Magnetic moments of FeBiSb (P21/c)

The starting structure is that of IrBi2 (P21/c), with Ir replaced by Fe, and the Bi on one of its sites replaced by Sb.

VASP relaxed the atoms and the lattice in PBE, with PBE PAW potentials (Fe_pv, Sb, Bi), a 520 eV cutoff, Gaussian smearing of 0.1 eV and 5×4×5 k-points along the computed cell's own vectors. The spins are collinear and spin–orbit coupling is left out, so no moment has an orbital part. An atom's moment is the part within a sphere round it, so the atoms' moments needn't add up to the cell's. In a test, such moments on V to Ni lay typically 0.2 to 0.4 μB from measured ordered moments. In a test, a search of spin orders like the one below ended with antiparallel spins for three in four known antiferromagnets, and with parallel ones for seven in eight ferromagnets.

Computing times, on virtual CPUs of a shared Intel Xeon server
Method | k-points | Work | Runs | Total CPU time
PBE (VASP) | 5×4×5 | 1 cell of 12 atoms, relaxed | 7 | 4.5 h
A total includes any relaxation, mostly from another method's geometry, and further runs for band edges, spin states, other properties or references, whose cells and meshes can differ.

The PBE formation energy is against the pure elements, each relaxed by the same method, and has no fitted corrections. In a test on known compounds, such values lay typically 0.05 eV per atom from measured enthalpies, and over 0.18 in one case of ten.

The crystal is monoclinic, P21/c (No. 14), with a = 6.787 Å, b = 6.648 Å, c = 6.790 Å, β = 119.0°. These and the sites are of the conventional cell, and the computed one has 12 atoms.

Element | Site | Position | Spin moment in PBE (μB)
Fe | 4e | 0.7356, 0.4923, 0.2400 | 1.31
Sb | 4e | 0.6467, 0.1490, 0.3532 | −0.05
Bi | 4e | 0.1495, 0.3533, 0.3517 | −0.06

Property | Method and value
Net spin moment of the 12-atom cell | PBE gives 4.59 μB
Formation energy | PBE gives 0.120 eV/atom
Volume | PBE gives 22.33 Å³ per atom

In PBE the state given has parallel spins, and no gap or one of under 0.1 eV. Its spins started with sizes of 3 μB on Fe. The crystal was first relaxed from a start with parallel spins, and two other patterns of signs were then tried at that geometry. The first state is the one given. The nearest other had antiparallel spins that cancel, and lay 1 meV per atom of Fe above it. So small a difference leaves the true order open. The relaxation kept the symmetry of the atoms and their starting spins. Any distortions of under 0.02 Å were then averaged out.

As the formation energy is positive, the crystal is unstable against its elements in this method.